Computed properties of Tl2TaNbS5O (Pmmm)

Tl2TaNbS5O was derived from Tl2TaNbO6 (P4/mmm; itself made from KTaO3 by substitution) by replacing 83.3% of the O by S in an ordered pattern.

PBEsol: plane-wave DFT (VASP), gave the structure
SevenNet-0: machine-learned potential, relaxed for itself

Computing times, on virtual CPUs of a shared server
Method | k-points | One run
PBEsol (VASP) | 7×7×4 | 4.1 min on 2 CPUs
SevenNet-0 | n/a | under 1 s on 1 CPU
One run is the wall time to compute the 10-atom cell from scratch, at fixed geometry with those k-points, plus any analysis of its bands, orbitals and charges, which differs between methods.

A machine-learned potential finds that this structure, once disturbed, distorts and gains at least 168 meV per atom. The density of states is a broadened average over interpolated bands, and can be 20% or more from the value at the Fermi level itself. The formation energy's elemental references include the S8 molecule.

The crystal is orthorhombic (Pmmm). Its primitive cell in JSON:
{"lattice_angstrom": [[3.4196, 0.0, 3.4196], [3.133, 0.0, -3.133], [0.0, 9.7059, 0.0]], "species": ["S", "S", "S", "S", "S", "O", "Nb", "Ta", "Tl", "Tl"], "fractional": [[0.5, 0.0, 0.0], [0.0, 0.0, 0.2473], [0.5, 0.0, 0.5], [0.0, 0.5, 0.5], [0.0, 0.0, 0.7527], [0.0, 0.5, 0.0], [0.0, 0.0, 0.0], [0.0, 0.0, 0.5], [0.5, 0.5, 0.2295], [0.5, 0.5, 0.7705]]}

Property | Method and value
Formation energy (eV/atom) | PBEsol gives −0.763, SevenNet-0 gives −0.768
Volume per atom (Å³) | PBEsol gives 20.80, SevenNet-0 gives 21.33
Density of states within 0.4 eV of E_F (states/eV per atom) | PBEsol gives 0.29

It has no band gap in PBEsol, and the states at the Fermi level are mainly S p.

At 0 K, SevenNet-0 finds it unstable, with imaginary vibration at the zone centre (down to 665i cm⁻¹).